V3Cr2W3 (Fmmm)

This crystal was modelled from V3W5 (Im-3m) by replacing 40% of the W by Cr in an ordered pattern.

We optimised the atoms and lattice with plane-wave r2SCAN in VASP, keeping the symmetry. For comparison we relaxed it with the machine-learned potential MACE-MPA-0.

Computing times, on virtual CPUs of a shared Intel Xeon server
Method | k-points | One run
r2SCAN (VASP) | 9×9×9 | not given
r2SCAN (GPAW) | 9×9×9 | 8.3 min on 8 CPUs
mBEEF (VASP) | 9×9×9 | not given
MACE-MPA-0 | n/a | under 1 s on 1 CPU
One run is the wall time to compute the 8-atom cell from scratch, at fixed geometry with those k-points, plus any analysis of its bands, orbitals and charges, which differs between methods.

The properties listed below are for a state with no moment on Cr. The density of states is a broadened average over interpolated bands, and can be 20% or more from the value at the Fermi level itself.

Orthorhombic, Fmmm (No. 69), with a = 6.070 Å, b = 8.459 Å, c = 8.630 Å
V 4b (0, 0, 1/2), 8c (0, 1/4, 1/4)
W 4a (0, 0, 0), 8d (1/4, 0, 1/4)
Cr 8e (1/4, 1/4, 0)

Method | Formation energy (eV/atom) | Volume per atom (Å³) | Bulk modulus (GPa) | Density of states within 0.4 eV of E_F (states/eV per atom)
r2SCAN | 0.042 | 13.85 | n/a | 0.75
MACE-MPA-0 | −0.017 | 14.22 | 292 | n/a

It has no band gap in r2SCAN, and the states at the Fermi level are mainly Cr d and V d.

At 0 K, MACE-MPA-0 finds no imaginary vibration in a supercell of 64 atoms. In r2SCAN it is unstable against its elements.